Relaxed structures: InS

In InS, one S atom in 16 was replaced by Fe or Ni. All runs used one cell of 32 atoms, in which the atoms and the lattice relaxed.

Fe substituting for S in InS (Pnnm), 1 in 16, spin-polarized, relaxed in HSE06:
32
Lattice="-10.0402 0.0471 0 5.0201 -0.0236 7.9591 -0.0564 10.4055 0" pbc="T T T"
In -9.238 1.031 0
In -4.417 1.321 0
S -5.376 3.643 0
S -0.427 3.65 0
Fe -10.056 5.974 0
S -4.698 6.911 0
In -0.307 8.676 0
In -5.7 9.207 0
S -2.071 8.802 1.914
S -2.88 1.7 1.992
S -7.879 1.759 2.006
In -6.893 4.089 2
In -8.329 6.538 1.986
In -3.163 6.562 1.983
S -7.259 8.832 1.976
In -1.963 4.024 2.051
S -4.728 6.92 3.897
In -4.415 1.322 3.991
In 0.605 1.299 3.968
S -5.369 3.644 4
S -0.349 3.62 3.96
In -5.714 9.223 3.965
In -0.694 9.199 3.994
S 0.293 6.896 4.062
In 3.057 4 5.908
S -2.859 1.735 5.954
S 2.14 1.676 5.967
In -1.873 4.065 5.959
In -3.309 6.515 5.974
In 1.857 6.539 5.976
S -2.239 8.808 5.983
S 2.949 8.778 6.045

Fe substituting for S in InS (Pnnm), 1 in 16, spin-polarized, relaxed in PBEsol (doubtful: it relaxed to a cell whose proportions differ from the given one's by over 8%):
32
Lattice="-8.7399 0.0852 0 4.3699 -0.0426 7.8579 -0.0903 10.5647 0" pbc="T T T"
In -8.205 0.99 0
In -3.79 1.364 0
S -4.331 3.813 0
S -8.739 3.924 0
Fe -0.532 5.962 0
S -4.456 6.973 0
In -0.532 8.717 0
In -5.022 9.414 0
In -7.369 6.607 1.798
S -6.596 1.72 1.928
In -2.784 6.704 1.922
S -6.647 9.052 1.947
S -2.139 1.683 1.953
In -1.63 4.132 2.023
In -5.987 4.18 1.956
S -2.202 9.124 1.98
In -3.786 1.342 3.934
In 0.584 1.299 3.924
S -4.343 3.806 3.912
S 0.027 3.763 3.946
S -4.392 6.913 3.887
In -4.963 9.358 3.884
S -0.022 6.87 3.971
In -0.593 9.315 3.974
In 2.74 4.089 5.835
S 2.231 1.641 5.905
S -2.226 1.677 5.93
In -1.617 4.138 5.902
In 1.586 6.662 5.936
S -2.277 9.01 5.911
S 2.168 9.081 5.878
In -2.999 6.564 6.06

Fe substituting for S in InS (Pnnm), 1 in 16, spin-polarized, relaxed in r2SCAN:
32
Lattice="-9.5625 0.047 0 4.7812 -0.0235 7.9426 -0.0531 10.5206 0" pbc="T T T"
In -8.865 1.02 0
In -4.149 1.317 0
S -4.969 3.7 0
S -0.289 3.771 0
Fe -0.125 6.034 0
S -4.603 6.957 0
In -0.393 8.761 0
In -5.432 9.328 0
In -7.943 6.584 1.936
S -2.14 8.943 1.939
S -2.583 1.698 1.988
S -7.402 1.75 1.973
In -6.535 4.133 1.986
In -3.049 6.617 1.993
S -7.024 8.949 1.968
In -1.839 4.091 2.059
S -4.627 6.959 3.93
In -4.16 1.317 3.981
In 0.621 1.293 3.962
S -4.977 3.7 3.977
S -0.196 3.677 3.965
S 0.154 6.935 4.013
In -5.452 9.332 3.959
In -0.671 9.309 3.984
In 2.942 4.068 5.884
In 1.733 6.593 5.949
S -2.62 1.727 5.969
S 2.198 1.675 5.955
In -1.754 4.109 5.956
In -3.162 6.56 6.006
S -2.243 8.926 5.974
S 2.641 8.919 6.003

Fe substituting for S in InS (Pnnm), 1 in 16, spin-polarized, relaxed in r2SCAN+rVV10 (doubtful: it relaxed to a cell whose proportions differ from the given one's by over 8%):
32
Lattice="-9.0417 0.0429 0 4.5208 -0.0214 7.9137 -0.0456 10.5783 0" pbc="T T T"
In -8.451 1.026 0
In -3.909 1.322 0
S -4.567 3.748 0
S -0.146 3.801 0
Fe -0.283 6.066 0
S -4.47 6.973 0
In -0.421 8.813 0
In -5.133 9.39 0
S -6.893 1.722 1.948
In -7.528 6.608 1.898
S -2.31 1.682 1.978
In -6.177 4.15 1.974
In -1.714 4.112 2.045
In -2.877 6.656 1.975
S -6.742 9.021 1.964
S -2.148 9.039 1.959
In 0.607 1.293 3.945
S -4.469 6.956 3.917
In -5.132 9.376 3.937
In -3.913 1.314 3.969
S -4.583 3.744 3.954
S -0.063 3.722 3.96
S 0.052 6.934 3.996
In -0.611 9.355 3.977
S 2.211 1.66 5.936
In -1.656 4.128 5.939
In 2.807 4.09 5.868
In 1.644 6.634 5.939
S -2.372 1.701 5.966
In -3.007 6.587 6.015
S -2.222 8.999 5.95
S 2.373 9.017 5.955

Ni substituting for S in InS (Pnnm), 1 in 16, relaxed in HSE06:
32
Lattice="-10.0297 0.059 0 5.0149 -0.0295 7.8494 -0.0689 10.3982 0" pbc="T T T"
In -9.237 0.907 0
In -4.34 1.308 0
S -5.328 3.627 0
S -0.376 3.843 0
Ni -9.961 6.047 0
S -4.75 6.887 0
In -0.396 8.526 0
In -5.661 9.213 0
In -8.27 6.531 1.845
In -6.889 4.073 1.942
S -7.263 8.844 1.937
S -2.16 8.783 1.872
S -2.814 1.71 1.972
S -7.898 1.768 1.968
In -1.942 4.066 2.002
In -3.237 6.527 2.02
In -4.422 1.343 3.914
In 0.592 1.313 3.935
S -0.344 3.641 3.93
S -5.359 3.67 3.919
S 0.25 6.898 3.87
In -5.746 9.237 3.947
In -0.731 9.207 3.903
S -4.765 6.928 3.98
In 3.073 4.036 5.847
In 1.778 6.498 5.83
S -2.883 1.738 5.881
S 2.201 1.68 5.877
In -1.874 4.044 5.908
S -2.248 8.814 5.913
In -3.255 6.501 6.005
S 2.855 8.753 5.977

Ni substituting for S in InS (Pnnm), 1 in 16, relaxed in PBEsol (doubtful: it relaxed to a cell whose proportions differ from the given one's by over 8%):
32
Lattice="-8.5371 0.0686 0 4.2686 -0.0343 7.8272 -0.0692 10.6372 0" pbc="T T T"
In -8.113 1.032 0
In -3.752 1.361 0
S -4.225 3.829 0
S -8.398 4.001 0
Ni -0.516 6.133 0
S -4.352 7 0
In -0.503 8.786 0
In -4.869 9.451 0
In -7.144 6.645 1.806
S -6.425 1.672 1.93
S -2.066 1.684 1.927
In -5.917 4.141 1.933
In -1.547 4.137 1.931
In -2.634 6.736 1.897
S -6.514 9.106 1.941
S -2.167 9.183 1.984
In 0.525 1.326 3.926
In -3.744 1.36 3.901
S -4.241 3.837 3.892
S 0.027 3.802 3.935
S -4.295 6.943 3.861
In -4.791 9.407 3.867
S -0.026 6.908 3.966
In -0.522 9.373 3.96
S 2.101 9.148 5.843
S -2.156 1.637 5.897
S 2.202 1.65 5.9
In -1.649 4.107 5.894
In 2.722 4.103 5.896
In 1.634 6.701 5.93
S -2.246 9.071 5.886
In -2.876 6.61 6.021

Ni substituting for S in InS (Pnnm), 1 in 16, relaxed in r2SCAN:
32
Lattice="-9.6794 0.0512 0 4.8397 -0.0256 7.8637 -0.0579 10.4928 0" pbc="T T T"
In -8.962 0.907 0
In -4.163 1.305 0
S -5.032 3.677 0
S -0.299 3.923 0
Ni -9.648 6.129 0
S -4.67 6.93 0
In -0.447 8.609 0
In -5.466 9.306 0
S -7.532 1.753 1.948
In -7.975 6.57 1.859
S -7.084 8.937 1.946
S -2.2 8.894 1.9
S -2.607 1.703 1.972
In -6.616 4.105 1.951
In -1.866 4.108 2.019
In -3.145 6.574 2.029
In -4.226 1.33 3.93
In 0.614 1.304 3.934
S -5.068 3.703 3.932
S -0.228 3.678 3.932
S 0.146 6.932 3.873
In -0.704 9.299 3.909
S -4.694 6.957 3.991
In -5.543 9.324 3.955
In 2.973 4.083 5.845
In 1.695 6.548 5.834
S -2.692 1.728 5.915
S 2.232 1.678 5.892
In -1.776 4.079 5.913
S -2.244 8.911 5.918
In -3.135 6.544 6.005
S 2.64 8.869 5.964

Ni substituting for S in InS (Pnnm), 1 in 16, relaxed in r2SCAN+rVV10 (doubtful: it relaxed to a cell whose proportions differ from the given one's by over 8%):
32
Lattice="-9.0911 0.0392 0 4.5455 -0.0196 7.8531 -0.0409 10.5674 0" pbc="T T T"
In -8.515 0.956 0
In -3.916 1.311 0
S -4.597 3.734 0
S -0.144 3.948 0
Ni -0.116 6.161 0
S -4.485 6.954 0
In -0.467 8.717 0
In -5.128 9.374 0
In -7.493 6.595 1.848
S -6.955 1.711 1.927
S -6.76 9.012 1.946
S -2.195 9.012 1.936
S -2.314 1.683 1.956
In -6.213 4.116 1.955
In -1.726 4.123 2
In -2.921 6.621 2.014
In -3.941 1.317 3.927
In 0.604 1.297 3.927
S -4.628 3.739 3.926
S -0.083 3.719 3.927
S 0.037 6.932 3.882
In -5.172 9.374 3.934
In -0.626 9.354 3.919
S -4.508 6.952 3.971
In 1.625 6.602 5.84
S -2.41 1.691 5.926
S 2.231 1.663 5.897
In -1.667 4.097 5.898
In 2.819 4.103 5.853
S -2.214 8.993 5.907
S 2.35 8.993 5.917
In -2.948 6.576 6.005
